Crystal record: Pt5NiGe4 (Amm2)

The starting structure is that of Pt3Ge2 (Cmcm), with 1/6 of the Pt replaced by Ni in one ordered arrangement.

r2SCAN: meta-GGA DFT (our DFT code), gave the structure
HSE06: hybrid DFT (our DFT code), at the r2SCAN geometry
PBEsol: plane-wave DFT (our DFT code), relaxed for itself

Computing times, on virtual CPUs of a shared AMD EPYC server
Method | k-points | One run
r2SCAN (our DFT code) | 4×10×10 | 3.6 min on 1 CPU
r2SCAN (VASP) | 4×10×10 | not given
PBEsol (our DFT code) | 4×10×10 | 2.1 min on 1 CPU
r2SCAN (our DFT code, second run) | 4×10×10 | 2.5 min on 1 CPU
HISS (our DFT code) | 4×10×10 | 1.9 min on 12 CPUs
HSE06 (our DFT code) | 4×10×10 | 1.9 min on 12 CPUs
One run is the wall time to compute the 10-atom cell from scratch, at fixed geometry with those k-points, plus any analysis of its bands, orbitals and charges, which differs between methods.

The properties listed below are for a state with no moment on Ni. HSE06 tends to make a metal's bands too wide and its moments too large, so a GGA is often nearer to measurement. The density of states is a broadened average over interpolated bands, and can be 20% or more from the value at the Fermi level itself.

data_Pt5NiGe4
_symmetry_space_group_name_H-M 'Amm2'
_symmetry_Int_Tables_number 38
_cell_length_a 7.436
_cell_length_b 3.482
_cell_length_c 12.124
_cell_angle_alpha 90
_cell_angle_beta 90
_cell_angle_gamma 90
loop_
_atom_site_label
_atom_site_fract_x
_atom_site_fract_y
_atom_site_fract_z
Ni1 0 0 0.9677
Ge1 0.2335 0 0.4986
Ge2 0 0 0.7595
Ge3 0.5 0 0.2438
Pt1 0.5 0 0.0339
Pt2 0.188 0 0.1561
Pt3 0.3036 0 0.8428

Property | Method and value
Formation energy (eV/atom) | r2SCAN gives −0.409, PBEsol gives −0.436
Volume per atom (Å³) | r2SCAN gives 15.69, PBEsol gives 15.49
Bulk modulus (GPa) | PBEsol gives 186
Density of states at E_F (states/eV per atom) | r2SCAN gives 0.40, HSE06 gives 0.32, PBEsol gives 0.42
Shear modulus (GPa) | PBEsol gives 56
Debye temperature from elasticity (K) | PBEsol gives 268

It has no band gap in r2SCAN. It has none in HISS or HSE06 either.

At 0 K, PBEsol finds no imaginary vibration at the zone centre, though the machine-learned potential MACE-MPA-0 finds it unstable, with imaginary vibration in a supercell of 80 atoms (down to 32i cm⁻¹).